Relaxed structures: AlB2N3

In AlB2N3, a fraction x of the N atoms was replaced by P. Every composition used one cell of 12 atoms with 6 of these sites, and the atoms and the lattice relaxed.

Al2B4P3N3 (C2), unstable to distortion according to a learned potential, relaxed in PBEsol (GPAW):
{"group": "C2", "cell": {"a": 4.109, "b": 14.895, "c": 4.106, "beta": 97.02}, "sites": [["Al", "4c", 0.1936, 0.7309, 0.3069], ["B", "4c", 0.2248, 0.5648, 0.7277], ["B", "4c", 0.2486, 0.9491, 0.7509], ["N", "2a", 0, 0.5054, 0], ["N", "2b", 0, 0.005, 0.5], ["N", "2b", 0, 0.6174, 0.5], ["P", "2a", 0, 0.1484, 0], ["P", "2a", 0, 0.8669, 0], ["P", "2b", 0, 0.3673, 0.5]]}

Al2B4P5N (C222), relaxed in PBEsol (GPAW):
{"group": "C222", "cell": {"a": 4.576, "b": 14.632, "c": 4.614}, "sites": [["Al", "4k", 0.25, 0.25, 0.2746], ["B", "8l", 0.2162, 0.0647, 0.787], ["N", "2a", 0, 0, 0], ["P", "2c", 0, 0.5, 0.5], ["P", "4g", 0, 0.3564, 0], ["P", "4h", 0, 0.1363, 0.5]]}

AlB2P3 (I-4m2), relaxed in r2SCAN (VASP):
{"group": "I-4m2", "cell": {"a": 3.383, "c": 15.01}, "sites": [["Al", "2b", 0, 0, 0.5], ["B", "4e", 0, 0, 0.1762], ["P", "2d", 0, 0.5, 0.75], ["P", "4f", 0, 0.5, 0.1032]]}
